Relaxed structures: LaBiIn2O6

In LaBiIn2O6, every Bi atom was replaced by Sc, Sb or Lu. Each began in the structure of LaBiIn2O6, and the atoms and the lattice relaxed within its symmetry.

LaBiIn2O6 (R32), unstable to distortion according to a learned potential, relaxed in r2SCAN:
{"group": "R32", "cell": {"a": 5.87, "c": 14.048}, "sites": [["Bi", "3b", 0, 0, 0.5], ["In", "6c", 0, 0, 0.2506], ["La", "3a", 0, 0, 0], ["O", "9d", 0, 0.397, 0], ["O", "9e", 0, 0.6091, 0.5]]}

LaLuIn2O6 (R32), unstable to distortion according to a learned potential, relaxed in r2SCAN:
{"group": "R32", "cell": {"a": 5.798, "c": 13.948}, "sites": [["In", "6c", 0, 0, 0.2489], ["La", "3a", 0, 0, 0], ["Lu", "3b", 0, 0, 0.5], ["O", "9d", 0, 0.3978, 0], ["O", "9e", 0, 0.6303, 0.5]]}

LaLuIn2O6 (R32), held on the lattice of LaBiIn2O6, relaxed in PBEsol:
{"group": "R32", "cell": {"a": 5.868, "c": 13.944}, "sites": [["In", "6c", 0, 0, 0.2491], ["La", "3a", 0, 0, 0], ["Lu", "3b", 0, 0, 0.5], ["O", "9d", 0, 0.3931, 0], ["O", "9e", 0, 0.6331, 0.5]]}
